Relaxed structures: Li2NbBiO6

One point defect at a time was put into Li2NbBiO6: Li vacancy; Nb vacancy. The perfect cell has 40 atoms. Its lattice was held, and the atoms relaxed.

A neutral Li vacancy in Li2NbBiO6 (R-3), 40-atom cell, spin-polarized, relaxed in PBEsol (VASP):
{"group": "R3", "cell": {"a": 10.421, "c": 14.315}, "sites": [["Bi", "3a", 0, 0, 0.4974], ["Bi", "9b", 0.0038, 0.5024, 0.4986], ["Li", "3a", 0, 0, 0.7086], ["Li", "9b", 0.0027, 0.4998, 0.7121], ["Li", "9b", 0.0033, 0.5011, 0.2853], ["Nb", "3a", 0, 0, 0.0018], ["Nb", "9b", 0.0083, 0.5054, 0.0001], ["O", "9b", 0.0026, 0.1948, 0.2559], ["O", "9b", 0.0144, 0.8412, 0.4154], ["O", "9b", 0.0146, 0.1642, 0.9241], ["O", "9b", 0.018, 0.6689, 0.9246], ["O", "9b", 0.0188, 0.3487, 0.4109], ["O", "9b", 0.1523, 0.6669, 0.4074], ["O", "9b", 0.1657, 0.1491, 0.0774], ["O", "9b", 0.1669, 0.0195, 0.5902]]}

A neutral Nb vacancy in Li2NbBiO6 (R-3), 40-atom cell, spin-polarized, relaxed in PBEsol (VASP):
39
Lattice="5.2105 -3.0083 4.7716 0 -6.0165 -4.7716 5.2105 3.0083 -4.7716" pbc="T T T"
Bi 5.228 0.195 -6.942
O 6.103 -4.746 -6.011
O 3.363 -2.929 -6
O 6.163 -1.39 -5.977
Li 5.249 -3.057 -5.439
Nb 2.634 -1.64 -4.768
Nb 7.709 -1.519 -4.785
Li 7.92 -4.575 -4.164
Li 2.336 -4.62 -4.075
O 1.726 -6.346 -3.832
O 6.91 -6.19 -3.804
O 6.772 -2.948 -3.784
O 4.199 1.374 -3.828
O 4.437 -4.592 -3.727
O 4.256 -1.686 -3.674
O 7.12 -0.093 -3.653
O 9.643 -4.06 -3.592
O 1.7 -2.842 -3.629
Li 5.259 -0.082 -3.003
Bi 2.632 -7.445 -2.447
Bi 5.164 -3.112 -2.385
O 0.897 -1.035 -1.548
O 3.307 -5.904 -1.158
O 5.91 -1.506 -1.222
O 3.683 0.094 -1.23
O 6.189 -4.401 -1.078
O 6.381 -7.494 -1.002
O 3.534 -3.133 -1.041
O 8.624 0.336 -1.044
O 8.72 -2.982 -0.856
Li 7.804 -1.329 -0.762
Li 2.552 -1.378 -0.623
Li 5.117 -6.121 -0.495
Nb 5.192 -0.059 0.001
Li 5.155 -3.111 0.591
O 4.16 -4.718 1.127
O 4.389 -1.416 1.097
O 6.955 -3.206 1.272
Bi 7.82 -1.557 2.299
